Relaxed structures: In3GaP2As2

Biaxial strain was applied to In3GaP2As2 in the (001) plane. Positive strain is tensile. Indices refer to the conventional cell of the ordered crystal (Cm). The atoms and the rest of the lattice relaxed, so that the only stress is the imposed one.

In3GaP2As2 (Cm), relaxed in PBE (VASP):
{"group": "Cm", "cell": {"a": 14.013, "b": 4.209, "c": 7.303, "beta": 99.9}, "sites": [["As", "2a", 0.3104, 0, 0.4368], ["As", "2a", 0.3234, 0.5, 0.9417], ["Ga", "2a", 0.0041, 0, 0.9998], ["In", "2a", 0.0031, 0.5, 0.5014], ["In", "2a", 0.2433, 0.5, 0.2421], ["In", "2a", 0.2481, 0, 0.7549], ["P", "2a", 0.0564, 0.5, 0.1708], ["P", "2a", 0.0612, 0, 0.7025]]}

In3GaP2As2 (Cm), -2% biaxial strain in the (001) plane, relaxed in PBE (VASP):
{"group": "Cm", "cell": {"a": 13.737, "b": 4.125, "c": 7.404, "beta": 98.92}, "sites": [["As", "2a", 0.1769, 0, 0.0577], ["As", "2a", 0.1901, 0.5, 0.5621], ["Ga", "2a", 0.4953, 0.5, 0.0001], ["In", "2a", 0.2516, 0.5, 0.2462], ["In", "2a", 0.2561, 0, 0.7587], ["In", "2a", 0.4961, 0, 0.4993], ["P", "2a", 0.4396, 0.5, 0.2969], ["P", "2a", 0.4443, 0, 0.8289]]}

In3GaP2As2 (Cm), -1% biaxial strain in the (001) plane, relaxed in PBE (VASP):
{"group": "Cm", "cell": {"a": 13.877, "b": 4.168, "c": 7.353, "beta": 99.41}, "sites": [["As", "2a", 0.1767, 0, 0.058], ["As", "2a", 0.1898, 0.5, 0.5627], ["Ga", "2a", 0.4956, 0.5, 0.0001], ["In", "2a", 0.2518, 0.5, 0.2456], ["In", "2a", 0.2564, 0, 0.7583], ["In", "2a", 0.4965, 0, 0.499], ["P", "2a", 0.4392, 0.5, 0.2972], ["P", "2a", 0.4439, 0, 0.8291]]}

In3GaP2As2 (Cm), +1% biaxial strain in the (001) plane, relaxed in PBE (VASP):
{"group": "Cm", "cell": {"a": 14.157, "b": 4.252, "c": 7.249, "beta": 100.43}, "sites": [["As", "2a", 0.1764, 0, 0.0587], ["As", "2a", 0.1894, 0.5, 0.5639], ["Ga", "2a", 0.4962, 0.5, 0.0002], ["In", "2a", 0.2521, 0.5, 0.2443], ["In", "2a", 0.2569, 0, 0.7573], ["In", "2a", 0.4972, 0, 0.4984], ["P", "2a", 0.4385, 0.5, 0.2979], ["P", "2a", 0.4433, 0, 0.8293]]}

In3GaP2As2 (Cm), +2% biaxial strain in the (001) plane, relaxed in PBE (VASP):
{"group": "Cm", "cell": {"a": 14.297, "b": 4.294, "c": 7.203, "beta": 100.98}, "sites": [["As", "2a", 0.1763, 0, 0.0588], ["As", "2a", 0.1892, 0.5, 0.5642], ["Ga", "2a", 0.4963, 0.5, 0.0004], ["In", "2a", 0.2522, 0.5, 0.2437], ["In", "2a", 0.2571, 0, 0.7568], ["In", "2a", 0.4976, 0, 0.4983], ["P", "2a", 0.4382, 0.5, 0.2983], ["P", "2a", 0.443, 0, 0.8295]]}

In3GaP2As2 (Cm), +2% biaxial strain in the (001) plane, other dimensions held, relaxed in PBE (VASP):
8
Lattice="-7.4639 0.0064 -0.0038 -6.2324 -4.107 -0.0018 1.222 0.3681 7.1937" pbc="T T T"
P -7.42 -2.221 1.227
In -9.882 -2.958 1.746
As -3.721 -1.113 3.132
In -6.269 -1.876 3.609
P 0.012 0.005 5.048
In -2.474 -0.739 5.436
As -10.126 -3.029 6.763
Ga 1.171 0.353 7.191
